Relaxed structures: Nb3Rh

Biaxial strain was applied to Nb3Rh in the (001) plane. Positive strain is tensile. The atoms and the rest of the lattice relaxed, so that the only stress is the imposed one.

Nb3Rh (Pm-3n), -1.6% biaxial strain in the (001) plane, relaxed in PBEsol (VASP):
{"group": "P4_2/mmc", "cell": {"a": 5.023, "c": 5.155}, "sites": [["Nb", "2e", 0, 0, 0.25], ["Nb", "4k", 0.2497, 0.5, 0.5], ["Rh", "2c", 0, 0.5, 0]]}

Nb3Rh (Pm-3n), -0.8% biaxial strain in the (001) plane, relaxed in PBEsol (VASP):
{"group": "P4_2/mmc", "cell": {"a": 5.064, "c": 5.13}, "sites": [["Nb", "2e", 0, 0, 0.25], ["Nb", "4k", 0.2499, 0.5, 0.5], ["Rh", "2c", 0, 0.5, 0]]}

Nb3Rh (Pm-3n), +0.8% biaxial strain in the (001) plane, relaxed in PBEsol (VASP):
{"group": "P4_2/mmc", "cell": {"a": 5.146, "c": 5.082}, "sites": [["Nb", "2e", 0, 0, 0.25], ["Nb", "4k", 0.2501, 0.5, 0.5], ["Rh", "2c", 0, 0.5, 0]]}

Nb3Rh (Pm-3n), +1.6% biaxial strain in the (001) plane, relaxed in PBEsol (VASP):
{"group": "P4_2/mmc", "cell": {"a": 5.187, "c": 5.059}, "sites": [["Nb", "2e", 0, 0, 0.25], ["Nb", "4k", 0.2502, 0.5, 0.5], ["Rh", "2c", 0, 0.5, 0]]}

Nb3Rh (Pm-3n), +1.6% biaxial strain in the (001) plane, other dimensions held, relaxed in PBEsol (VASP):
{"group": "P4_2/mmc", "cell": {"a": 5.187, "c": 5.105}, "sites": [["Nb", "2e", 0, 0, 0.25], ["Nb", "4k", 0.2502, 0.5, 0.5], ["Rh", "2c", 0, 0.5, 0]]}
